Relaxed structures: Mo2IrCo

Superlattices of Mo2IrCo and W2IrCo were built with (001) interfaces. Each has n planes of Mo and then n of W, and n was varied. Each stands free: its atoms and lattice relaxed, so the two kinds of layer share one in-plane lattice. The two pure crystals are given unstrained, in the same structure.

MoWIrCo (P4/mmm), 1 + 1 superlattice, relaxed in PBEsol (VASP):
{"group": "P4/mmm", "cell": {"a": 3.789, "c": 7.638}, "sites": [["Co", "2g", 0, 0, 0.2482], ["Ir", "2h", 0.5, 0.5, 0.2502], ["Mo", "2e", 0, 0.5, 0.5], ["W", "2f", 0, 0.5, 0]]}

MoWIrCo (P4/mmm), 2 + 2 superlattice, relaxed in r2SCAN (VASP):
{"group": "P4/mmm", "cell": {"a": 3.807, "c": 15.366}, "sites": [["Co", "1a", 0, 0, 0], ["Co", "1b", 0, 0, 0.5], ["Co", "2g", 0, 0, 0.2492], ["Ir", "1c", 0.5, 0.5, 0], ["Ir", "1d", 0.5, 0.5, 0.5], ["Ir", "2h", 0.5, 0.5, 0.2502], ["Mo", "4i", 0, 0.5, 0.3754], ["W", "4i", 0, 0.5, 0.1254]]}

MoWIrCo (P4/mmm), 2 + 2 superlattice, relaxed in PBEsol (VASP):
{"group": "P4/mmm", "cell": {"a": 3.79, "c": 15.274}, "sites": [["Co", "1a", 0, 0, 0], ["Co", "1b", 0, 0, 0.5], ["Co", "2g", 0, 0, 0.2495], ["Ir", "1c", 0.5, 0.5, 0], ["Ir", "1d", 0.5, 0.5, 0.5], ["Ir", "2h", 0.5, 0.5, 0.2505], ["Mo", "4i", 0, 0.5, 0.3755], ["W", "4i", 0, 0.5, 0.1255]]}

W2IrCo (P4/mmm), relaxed in PBEsol (VASP):
{"group": "P4/mmm", "cell": {"a": 3.801, "c": 3.825}, "sites": [["Co", "1a", 0, 0, 0], ["Ir", "1c", 0.5, 0.5, 0], ["W", "2e", 0, 0.5, 0.5]]}
